Relaxed structures: FeCoMn4

In FeCoMn4, a fraction x of the Fe atoms was replaced by Pt. Every composition used one cell of 12 atoms with 2 of these sites, and the atoms and the lattice relaxed.

FeCoMn4 (P21/m), spin-polarized, relaxed in PBEsol (doubtful):
{"group": "P2_1/m", "cell": {"a": 4.247, "b": 4.923, "c": 6.006, "beta": 90.58}, "sites": [["Co", "2a", 0, 0, 0], ["Fe", "2e", 0.1701, 0.25, 0.3306], ["Mn", "2e", 0.1672, 0.75, 0.3347], ["Mn", "2e", 0.4965, 0.25, 0.0021], ["Mn", "4f", 0.3253, 0.5001, 0.6677]]}

FePtCo2Mn8 (Pm), spin-polarized, relaxed in r2SCAN (doubtful):
{"group": "Pm", "cell": {"a": 4.657, "b": 5.482, "c": 6.634, "beta": 90.57}, "sites": [["Co", "2c", 0.0039, 0.2453, 0.0078], ["Fe", "1a", 0.18, 0, 0.3334], ["Mn", "1a", 0.4826, 0, 0.0031], ["Mn", "1a", 0.827, 0, 0.6832], ["Mn", "1b", 0.173, 0.5, 0.3126], ["Mn", "1b", 0.5252, 0.5, 0.9976], ["Mn", "2c", 0.3183, 0.2437, 0.6643], ["Mn", "2c", 0.6702, 0.247, 0.3317], ["Pt", "1b", 0.8275, 0.5, 0.6625]]}

PtCoMn4 (P21/m), spin-polarized, relaxed in HSE06 (doubtful):
{"group": "P2_1/m", "cell": {"a": 4.686, "b": 5.747, "c": 6.962, "beta": 97.22}, "sites": [["Co", "2a", 0, 0, 0], ["Mn", "2e", 0.2128, 0.75, 0.3065], ["Mn", "2e", 0.474, 0.25, 0.0001], ["Mn", "4f", 0.2825, 0.0029, 0.6588], ["Pt", "2e", 0.2101, 0.25, 0.3232]]}
